Zn3Hg3Se5Te (C2/m)

This crystal was built from Pb3Sn3Se5Te (C2/m; itself made from PbSe by substitution) by replacing Pb by Zn, then replacing Sn by Hg.

The geometry is from r2SCAN (VASP, 450 eV cutoff) under symmetry constraints. Values from PBEsol (VASP) and the machine-learned potential PET-MAD-S 1.6 follow a separate relaxation.

Computing times, on virtual CPUs of a shared Intel Xeon server
Method | k-points | One run
r2SCAN (VASP) | 7×7×4 | not given
r2SCAN (GPAW) | 7×7×4 | 11 min on 8 CPUs
PBEsol (VASP) | 7×7×4 | not given
SCAN+rVV10 (VASP) | 7×7×4 | not given
HSE06 (VASP) | 4×4×3 | not given
PET-MAD-S 1.6 | n/a | under 1 s on 1 CPU
One run is the wall time to compute the 12-atom cell from scratch, at fixed geometry with those k-points, plus any analysis of its bands, orbitals and charges, which differs between methods.

A machine-learned potential finds that this structure, once disturbed, distorts and gains at least 116 meV per atom. The density of states is a broadened average over interpolated bands, and can be 20% or more from the value at the Fermi level itself. A review of the runs doubts the volume per atom from PBEsol (VASP), as this method may have relaxed the cell to another structure than the given one.

The crystal is monoclinic (C2/m). Its primitive cell in extended XYZ format, in Å:
12
Lattice="6.4819 -2.7962 -0.0305 6.4819 2.7962 -0.0305 -2.6304 0 7.6258" pbc="T T T"
Se 1.392 0 2.736
Se 5.167 0 3.782
Se 8.941 0 4.829
Se -0.401 0 6.489
Se 10.734 0 1.076
Hg 6.559 0 6.305
Hg 3.775 0 1.26
Hg -1.315 0 3.813
Te 6.482 0 -0.031
Zn 0 0 0
Zn 7.526 0 2.761
Zn 2.807 0 4.804

Formation energy (eV/atom): r2SCAN gives −0.240, PBEsol gives −0.188, PET-MAD-S 1.6 gives −0.257
Volume per atom (Å³): r2SCAN gives 23.00, PBEsol gives 21.59, PET-MAD-S 1.6 gives 22.96
Density of states within 0.4 eV of E_F (states/eV per atom): r2SCAN gives 0.25, PBEsol gives 0.32

It has no band gap in r2SCAN.

At 0 K, PET-MAD-S 1.6 finds it unstable, with imaginary vibration at the zone centre (down to 104i cm⁻¹).